HfVTi2S8 (P3m1)

HfVTi2S8 was derived from HfZrTi2S8 (P3m1; itself made from HfS2 by substitution) by replacing Zr by V.

The DFT code relaxed the cell in r2SCAN+rVV10, with the DFT code's soft PAW datasets, plane waves to 500 eV, Gaussian smearing of 0.1 eV. That geometry also served for the hybrid HSE06. A copy was also relaxed with rVV10.

Computing times, on virtual CPUs of a shared AMD EPYC server
Method | k-points | One run
r2SCAN+rVV10 | 11×11×2 | 82 s on 2 CPUs
rVV10 | 11×11×2 | 2.3 min on 1 CPU
r2SCAN | 11×11×2 | 1.8 min on 1 CPU
HSE06 | 6×6×1 | 2.3 min on 2 CPUs
PBEsol+DMFT (w2dynamics) | 12×12×2 | not given
One run is the wall time to compute the 12-atom cell from scratch, at fixed geometry with those k-points, plus any analysis of its bands, orbitals and charges, which differs between methods. DMFT's k-points and times are for primitive cells, which can have fewer atoms, and one run covers its bands and all the iterations of its loop.

The formation energy's elemental references include the S8 molecule. Bulk HfVTi2S8 was computed with parallel spins. At its relaxed geometry under rVV10, the lower of two antiparallel starts ends within 15 meV per magnetic atom, so the true order is left open.

Band gap (eV): r2SCAN+rVV10 gives 0.00, HSE06 gives 0.21, rVV10 gives 0.00
Formation energy (eV/atom): r2SCAN+rVV10 gives −1.513, rVV10 gives −1.358
Spin moment per atom (μB): r2SCAN+rVV10 gives 0.08, HSE06 gives 0.08, rVV10 gives 0.08
Volume per atom (Å³): r2SCAN+rVV10 gives 19.64, rVV10 gives 19.97

It has no band gap in r2SCAN+rVV10. Dynamical mean-field theory (PBEsol+DMFT in w2dynamics; U = 4.9 eV and J = 0.64 eV on V d; a static U of 3 eV on S p) describes the paramagnet at 600 K. Such results depend on U and J, and some true Mott insulators stay metals. The paramagnet is a Fermi liquid. It has a mass enhancement of 1.7 and unscreened d moments of up to 0.8 μB.

At 0 K, r2SCAN+rVV10 finds it unstable, with imaginary vibration at the zone centre (down to 110i cm⁻¹).

The crystal is trigonal (P3m1). Its primitive cell in POSCAR format:
HfVTi2S8
1.0
1.7208 2.9805 0
1.7208 -2.9805 0
0 0 -22.9758
S Ti V Hf
8 2 1 1
Direct
0.6667 0.3333 0.1912
0.3333 0.6667 0.064
0.6667 0.3333 0.4378
0.3333 0.6667 0.3125
0.6667 0.3333 0.6822
0.3333 0.6667 0.5553
0.6667 0.3333 0.9427
0.3333 0.6667 0.8145
0 0 0.0033
0 0 0.2519
0 0 0.4965
0 0 0.7483